Mn2Fe3Co2 (Cm)

The starting structure is that of Fe (Im-3m), with 2/7 of the Fe replaced by Mn and 2/7 of the Fe replaced by Co in one ordered arrangement.

We optimised the atoms and lattice with plane-wave PBEsol, keeping the symmetry. We then ran the hybrid HSE06 on the result. For comparison we relaxed it with the machine-learned potential PET-OMat-S.

Computing times, on virtual CPUs of a shared AMD EPYC server
Method | k-points | One run
PBEsol | 15×9×9 | 3.9 min on 2 CPUs
r2SCAN | 15×9×9 | 3.7 min on 2 CPUs
HSE06 | 12×7×7 | 2.1 min on 16 CPUs
HSE12 | 12×7×7 | 2 min on 16 CPUs
PET-OMat-S | n/a | under 1 s on 1 CPU
PBEsol+DMFT (w2dynamics) | 14×10×10 | not given
One run is the wall time to compute the 7-atom cell from scratch, at fixed geometry with those k-points, plus any analysis of its bands, orbitals and charges, which differs between methods. DMFT's k-points and times are for primitive cells, which can have fewer atoms, and one run covers its bands and all the iterations of its loop.

The formation energy's elemental references include antiferromagnetic fcc Mn. HSE06 tends to make a metal's bands too wide and its moments too large, so a GGA is often nearer to measurement. Bulk Mn2Fe3Co2 was computed with parallel spins. At its relaxed geometry under PBEsol, the lower of two antiparallel starts ends about 35 meV per magnetic atom higher, and no other order was tried.

Method | Formation energy (eV/atom) | Spin moment per atom (μB) | Volume per atom (Å³) | Bulk modulus (GPa)
PBEsol | 0.096 | 1.70 | 10.72 | n/a
HSE06 | n/a | 2.71 | n/a | n/a
PET-OMat-S | 0.064 | n/a | 11.27 | 164

It has no band gap in PBEsol, and the states at the Fermi level are mainly Mn d, Co d and Fe d. It has none in HSE06 or HSE12 either. Dynamical mean-field theory (PBEsol+DMFT in w2dynamics; U = 7.3 eV and J = 0.88 eV on Co d; U = 6.6 eV and J = 0.82 eV on Fe d; U = 6 eV and J = 0.76 eV on Mn d) describes the paramagnet at 600 K. Such results depend on U and J. The paramagnet is a bad metal, in which d electrons of Mn and Fe scatter too strongly to form quasiparticles, so it has no mass enhancement. It has unscreened d moments of up to 2.1 μB.

At 0 K, PBEsol finds no imaginary vibration at the zone centre. In PBEsol it is unstable against its elements.

data_Mn2Fe3Co2
_symmetry_space_group_name_H-M 'Cm'
_symmetry_Int_Tables_number 8
_cell_length_a 16.01
_cell_length_b 3.933
_cell_length_c 2.396
_cell_angle_alpha 90
_cell_angle_beta 95.89
_cell_angle_gamma 90
loop_
_atom_site_label
_atom_site_fract_x
_atom_site_fract_y
_atom_site_fract_z
Mn1 0.8575 0 0.5621
Mn2 0.5707 0 0.717
Fe1 0.0001 0 0.0064
Fe2 0.4289 0 0.2756
Fe3 0.1426 0 0.4333
Co1 0.7138 0 0.1669
Co2 0.2863 0 0.8388